Computed properties of SnMo3Se2Te6 (P3m1)

SnMo3Se2Te6 was modelled from HfMo3Se2Te6 (P3m1; itself made from Mo2SeTe3 by substitution) by replacing Hf by Sn.

How was it computed?
We optimised the atoms and lattice with plane-wave r2SCAN+rVV10 in VASP, keeping the symmetry. We then ran the hybrid HSE06 (VASP) and the hybrid M06-SX (VASP) on the result. For comparison we relaxed it with rev-vdW-DF2 (VASP).

Computing times, on virtual CPUs of a shared AMD EPYC server
Method | k-points | One run
r2SCAN+rVV10 (VASP) | 11×11×1 | 5 min on 8 CPUs
rev-vdW-DF2 (VASP) | 11×11×1 | 97 s on 12 CPUs
revTPSS (VASP) | 11×11×1 | 21 min on 2 CPUs
HSE06 (VASP) | 10×10×1 | 16 min on 16 CPUs
M06-SX (VASP) | 10×10×1 | 20 min on 16 CPUs
One run is the wall time to compute the 12-atom cell from scratch, at fixed geometry with those k-points, plus any analysis of its bands, orbitals and charges, which differs between methods. HSE06 (VASP) takes its exact exchange from every second k-point along each axis. M06-SX (VASP) takes its exact exchange from every second k-point along each axis.

A machine-learned potential finds that this structure, once disturbed, distorts and gains at least 30 meV per atom. HSE06 tends to make a metal's bands too wide and its moments too large, so a GGA is often nearer to measurement. M06-SX tends to make a metal's bands too wide and its moments too large, so a GGA is often nearer to measurement. M06-SX is a screened hybrid meta-GGA of the Minnesota family, meant for both molecules and solids. The density of states is a broadened average over interpolated bands, and can be 20% or more from the value at the Fermi level itself.

Where are the atoms?
The crystal is trigonal (P3m1). Its primitive cell in POSCAR format:
SnMo3Se2Te6
1.0
3.5475 0 0
-1.7737 3.0722 0
0 0 28.4187
Se Mo Te Sn
2 3 6 1
Direct
0.3333 0.6667 0.0649
0.3333 0.6667 0.5516
0.3333 0.6667 0.3703
0 0 0.12
0.3333 0.6667 0.8859
0 0 0.4336
0 0 0.3072
0.3333 0.6667 0.1838
0 0 0.9491
0 0 0.8227
0.3333 0.6667 0.6995
0 0 0.6115

What does the calculation predict?
Property | Method and value
Formation energy (eV/atom) | r2SCAN+rVV10 gives −0.260, rev-vdW-DF2 gives −0.229
Volume per atom (Å³) | r2SCAN+rVV10 gives 25.81, rev-vdW-DF2 gives 25.46
Density of states within 0.4 eV of E_F (states/eV per atom) | r2SCAN+rVV10 gives 0.21, HSE06 gives 0.16, rev-vdW-DF2 gives 0.26, M06-SX gives 0.14

It has no band gap in r2SCAN+rVV10. It has none in HSE06 or M06-SX either.